Relaxed structures: Cd4SeTe3

In Cd4SeTe3, a fraction x of the Cd atoms was replaced by Mg. Every composition used one cell of 8 atoms with 4 of these sites, and the atoms and the lattice relaxed.

Cd4SeTe3 (Amm2), relaxed in r2SCAN (VASP):
{"group": "Amm2", "cell": {"a": 4.567, "b": 9.132, "c": 12.893}, "sites": [["Cd", "2b", 0.5, 0, 0.0003], ["Cd", "2b", 0.5, 0, 0.4911], ["Cd", "4d", 0, 0.2393, 0.2544], ["Se", "2a", 0, 0, 0.3761], ["Te", "2a", 0, 0, 0.8735], ["Te", "4e", 0.5, 0.2484, 0.6251]]}

Cd4SeTe3 (Amm2), relaxed in PBEsol (VASP):
{"group": "Amm2", "cell": {"a": 4.525, "b": 9.046, "c": 12.77}, "sites": [["Cd", "2b", 0.5, 0, 0.0003], ["Cd", "2b", 0.5, 0, 0.4913], ["Cd", "4d", 0, 0.2393, 0.2543], ["Se", "2a", 0, 0, 0.3762], ["Te", "2a", 0, 0, 0.8735], ["Te", "4e", 0.5, 0.2483, 0.6251]]}

Cd4SeTe3 (Amm2), relaxed in r2SCAN0 (VASP):
{"group": "Amm2", "cell": {"a": 4.546, "b": 9.089, "c": 12.812}, "sites": [["Cd", "2b", 0.5, 0, 0.0006], ["Cd", "2b", 0.5, 0, 0.4907], ["Cd", "4d", 0, 0.2395, 0.2543], ["Se", "2a", 0, 0, 0.3759], ["Te", "2a", 0, 0, 0.8738], ["Te", "4e", 0.5, 0.2481, 0.6251]]}

Cd4SeTe3 (Amm2), relaxed in HSE06 (VASP):
{"group": "Amm2", "cell": {"a": 4.568, "b": 9.137, "c": 12.911}, "sites": [["Cd", "2b", 0.5, 0, 0.0004], ["Cd", "2b", 0.5, 0, 0.4913], ["Cd", "4d", 0, 0.2395, 0.2543], ["Se", "2a", 0, 0, 0.376], ["Te", "2a", 0, 0, 0.8737], ["Te", "4e", 0.5, 0.2484, 0.6251]]}

Cd4SeTe3 (Amm2), relaxed in LDA (SIESTA):
{"group": "Amm2", "cell": {"a": 4.451, "b": 8.903, "c": 12.554}, "sites": [["Cd", "2b", 0.5, 0, 0.0003], ["Cd", "2b", 0.5, 0, 0.4906], ["Cd", "4d", 0, 0.2379, 0.2546], ["Se", "2a", 0, 0, 0.3769], ["Te", "2a", 0, 0, 0.8728], ["Te", "4e", 0.5, 0.2479, 0.6251]]}

MgCd3SeTe3 (Pm), relaxed in r2SCAN (VASP):
{"group": "Pm", "cell": {"a": 7.852, "b": 4.55, "c": 7.856, "beta": 109.29}, "sites": [["Cd", "1a", 0.4943, 0, 0.9852], ["Cd", "1b", 0.4925, 0.5, 0.5084], ["Cd", "1b", 0.9953, 0.5, 0.997], ["Mg", "1a", 0.0208, 0, 0.5103], ["Se", "1a", 0.3714, 0, 0.6221], ["Te", "1a", 0.8749, 0, 0.1333], ["Te", "1b", 0.3741, 0.5, 0.1251], ["Te", "1b", 0.8767, 0.5, 0.6186]]}

MgCd3SeTe3 (Pm), relaxed in PBEsol (VASP):
{"group": "Pm", "cell": {"a": 7.785, "b": 4.514, "c": 7.799, "beta": 109.24}, "sites": [["Cd", "1a", 0.0139, 0, 0.5057], ["Cd", "1b", 0.0033, 0.5, 0.0055], ["Cd", "1b", 0.4925, 0.5, 0.5075], ["Mg", "1a", 0.4889, 0, 0.9778], ["Se", "1a", 0.3769, 0, 0.6253], ["Te", "1a", 0.8677, 0, 0.1261], ["Te", "1b", 0.3813, 0.5, 0.1249], ["Te", "1b", 0.8755, 0.5, 0.6272]]}

MgCd3SeTe3 (Pm), relaxed in HSE06 (VASP):
{"group": "Pm", "cell": {"a": 7.861, "b": 4.551, "c": 7.863, "beta": 109.34}, "sites": [["Cd", "1a", 0.4944, 0, 0.9856], ["Cd", "1b", 0.4923, 0.5, 0.5082], ["Cd", "1b", 0.9958, 0.5, 0.9971], ["Mg", "1a", 0.0203, 0, 0.5098], ["Se", "1a", 0.3713, 0, 0.6224], ["Te", "1a", 0.875, 0, 0.1329], ["Te", "1b", 0.3743, 0.5, 0.1252], ["Te", "1b", 0.8765, 0.5, 0.6187]]}

Mg2Cd2SeTe3 (Amm2), relaxed in PBEsol (VASP):
{"group": "Amm2", "cell": {"a": 4.504, "b": 8.998, "c": 12.649}, "sites": [["Cd", "4d", 0, 0.2412, 0.2543], ["Mg", "2b", 0.5, 0, 0.003], ["Mg", "2b", 0.5, 0, 0.4859], ["Se", "2a", 0, 0, 0.3782], ["Te", "2a", 0, 0, 0.8781], ["Te", "4e", 0.5, 0.2455, 0.623]]}

Mg2Cd2SeTe3 (Amm2), relaxed in r2SCAN0 (VASP):
{"group": "Amm2", "cell": {"a": 4.506, "b": 9.02, "c": 12.657}, "sites": [["Cd", "4d", 0, 0.2404, 0.2544], ["Mg", "2b", 0.5, 0, 0.0021], ["Mg", "2b", 0.5, 0, 0.487], ["Se", "2a", 0, 0, 0.38], ["Te", "2a", 0, 0, 0.8782], ["Te", "4e", 0.5, 0.2467, 0.6219]]}

Mg2Cd2SeTe3 (Amm2), relaxed in HSE06 (VASP):
{"group": "Amm2", "cell": {"a": 4.524, "b": 9.062, "c": 12.748}, "sites": [["Cd", "4d", 0, 0.2408, 0.2544], ["Mg", "2b", 0.5, 0, 0.0024], ["Mg", "2b", 0.5, 0, 0.4871], ["Se", "2a", 0, 0, 0.3797], ["Te", "2a", 0, 0, 0.8785], ["Te", "4e", 0.5, 0.2465, 0.6218]]}

Mg2Cd2SeTe3 (Amm2), relaxed in LDA (SIESTA):
{"group": "Amm2", "cell": {"a": 4.457, "b": 8.892, "c": 12.448}, "sites": [["Cd", "4d", 0, 0.2402, 0.2543], ["Mg", "2b", 0.5, 0, 0.0026], ["Mg", "2b", 0.5, 0, 0.4865], ["Se", "2a", 0, 0, 0.3776], ["Te", "2a", 0, 0, 0.8767], ["Te", "4e", 0.5, 0.2456, 0.624]]}

Mg3CdSeTe3 (Amm2), relaxed in PBEsol (VASP):
{"group": "Amm2", "cell": {"a": 4.489, "b": 8.977, "c": 12.627}, "sites": [["Cd", "2b", 0.5, 0, 0.4938], ["Mg", "2b", 0.5, 0, 0.9974], ["Mg", "4d", 0, 0.2361, 0.2557], ["Se", "2a", 0, 0, 0.3744], ["Te", "2a", 0, 0, 0.8708], ["Te", "4e", 0.5, 0.2477, 0.1261]]}

Mg3CdSeTe3 (Amm2), relaxed in HSE06 (VASP):
{"group": "Amm2", "cell": {"a": 4.511, "b": 9.006, "c": 12.699}, "sites": [["Cd", "2b", 0.5, 0, 0.4933], ["Mg", "2b", 0.5, 0, 0.998], ["Mg", "4d", 0, 0.2368, 0.2555], ["Se", "2a", 0, 0, 0.3725], ["Te", "2a", 0, 0, 0.8719], ["Te", "4e", 0.5, 0.247, 0.1267]]}

Mg4SeTe3 (Amm2), relaxed in r2SCAN (VASP):
{"group": "Amm2", "cell": {"a": 4.475, "b": 8.959, "c": 12.649}, "sites": [["Mg", "2b", 0.5, 0, 0.0006], ["Mg", "2b", 0.5, 0, 0.4887], ["Mg", "4d", 0, 0.2368, 0.2556], ["Se", "2a", 0, 0, 0.3761], ["Te", "2a", 0, 0, 0.873], ["Te", "4e", 0.5, 0.2475, 0.6252]]}

Mg4SeTe3 (Amm2), relaxed in PBEsol (VASP):
{"group": "Amm2", "cell": {"a": 4.464, "b": 8.938, "c": 12.613}, "sites": [["Mg", "2b", 0.5, 0, 0.0006], ["Mg", "2b", 0.5, 0, 0.4887], ["Mg", "4d", 0, 0.2365, 0.2555], ["Se", "2a", 0, 0, 0.3765], ["Te", "2a", 0, 0, 0.8727], ["Te", "4e", 0.5, 0.2471, 0.6252]]}

Mg4SeTe3 (Amm2), relaxed in HSE06 (VASP):
{"group": "Amm2", "cell": {"a": 4.473, "b": 8.958, "c": 12.649}, "sites": [["Mg", "2b", 0.5, 0, 0.0006], ["Mg", "2b", 0.5, 0, 0.4889], ["Mg", "4d", 0, 0.2369, 0.2555], ["Se", "2a", 0, 0, 0.3761], ["Te", "2a", 0, 0, 0.873], ["Te", "4e", 0.5, 0.2475, 0.6252]]}

Mg4SeTe3 (Amm2), relaxed in LDA (SIESTA):
{"group": "Amm2", "cell": {"a": 4.43, "b": 8.872, "c": 12.531}, "sites": [["Mg", "2b", 0.5, 0, 0.0005], ["Mg", "2b", 0.5, 0, 0.4896], ["Mg", "4d", 0, 0.2375, 0.2552], ["Se", "2a", 0, 0, 0.3764], ["Te", "2a", 0, 0, 0.8728], ["Te", "4e", 0.5, 0.2474, 0.6252]]}
